Trigonal Mo4Cr2InO17 from first principles

The starting structure is that of Mo6TlO17 (P-3m1), with the Mo on one of its sites replaced by Cr, and Tl replaced by In.

Method
VASP relaxed the atoms and the lattice in PBE+U, with PBE PAW potentials (O, Cr_pv, Mo_pv, In_d), a 520 eV cutoff, Gaussian smearing of 0.05 eV, U = 3.7 eV on Cr d, U = 4.38 eV on Mo d and 5×5×2 k-points along the computed cell's own vectors. r2SCAN was run once at that geometry, with no U, from the same starting spins. Its potential for Cr has the 3p shell in the core. The spins are collinear and spin–orbit coupling is left out, so no moment has an orbital part. An atom's moment is the part within a sphere round it, so the atoms' moments needn't add up to the cell's. In a test, such moments on V to Ni lay typically 0.2 to 0.4 μB from measured ordered moments. In a test, a search of spin orders like the one below ended with antiparallel spins for three in four known antiferromagnets, and with parallel ones for seven in eight ferromagnets.

Computing times, on virtual CPUs of a shared Intel Xeon server
Method | k-points | Work | Runs | Total CPU time
PBE+U (VASP) | 5×5×2 | 1 cell of 24 atoms, relaxed | 4 | 2 h
r2SCAN (VASP) | 5×5×2 | 1 cell of 24 atoms, fixed geometry | 1 | 1.8 h
A total includes any relaxation, mostly from another method's geometry, and further runs for band edges, spin states, other properties or references, whose cells and meshes can differ.

A machine-learned potential finds that the relaxed structure, once disturbed, distorts and gains about 14 meV per atom or more. The PBE+U formation energy is against the pure elements, each relaxed by the same method but with no U on Cr or Mo. It includes the fitted corrections of Wang et al. (2021) that the Materials Project uses: −0.687 eV for each O, −1.999 eV for each Cr and −3.202 eV for each Mo. In a test on known compounds, such values lay typically 0.05 eV per atom from measured enthalpies, and over 0.18 in one case of ten. It doesn't show whether the crystal is stable against other compounds.

Structure
The crystal is trigonal (P-3m1). Its 24-atom cell in POSCAR format:
Mo4Cr2InO17
1.0
5.5153 0 0
-2.7576 4.7764 0
0 0 14.1564
O Cr Mo In
17 2 4 1
Direct
0.5 0.5 0.5
0 0.5 0.5
0.5 0 0.5
0.6667 0.3333 0.0257
0.3333 0.6667 0.9743
0.8343 0.1657 0.6488
0.8343 0.6686 0.6488
0.1571 0.8429 0.8118
0.1571 0.3141 0.8118
0.6859 0.8429 0.8118
0.3141 0.1571 0.1882
0.8429 0.6859 0.1882
0.8429 0.1571 0.1882
0.1657 0.8343 0.3512
0.1657 0.3314 0.3512
0.6686 0.8343 0.3512
0.3314 0.1657 0.6488
0.6667 0.3333 0.5608
0.3333 0.6667 0.4392
0 0 0.2955
0 0 0.7045
0.6667 0.3333 0.1479
0.3333 0.6667 0.8521
0 0 0

Spin moments in μB, in the same order of atoms:
PBE+U: −0.32 −0.32 −0.32 0.00 0.00 −0.03 −0.03 0.00 0.00 0.00 0.00 0.00 0.00 −0.03 −0.03 −0.03 −0.03 2.08 2.08 0.05 0.05 0.00 0.00 0.00
r2SCAN: −0.20 −0.20 −0.20 0.00 0.00 −0.02 −0.02 0.00 0.00 0.00 0.00 0.00 0.00 −0.02 −0.02 −0.02 −0.02 1.80 1.80 0.04 0.04 0.00 0.00 0.00

Results
Property | Method and value
Net spin moment of the 24-atom cell | PBE+U gives 3.00 μB, r2SCAN gives 3.00 μB
Formation energy | PBE+U gives −1.860 eV/atom
Volume | PBE+U gives 15.54 Å³ per atom

In PBE+U the state given has parallel spins, and a gap at the computed k-points. Its spins started with sizes of 4 μB on Cr and 1 μB on Mo. The crystal was first relaxed from a start with parallel spins, and one other pattern of signs was then tried at that geometry. The first state is the one given. The other had antiparallel spins that cancel, and lay 348 meV per atom of Cr above it. An order that wasn't tried may lie lower. The relaxation kept the symmetry of the atoms and their starting spins. Any distortions of under 0.02 Å were then averaged out.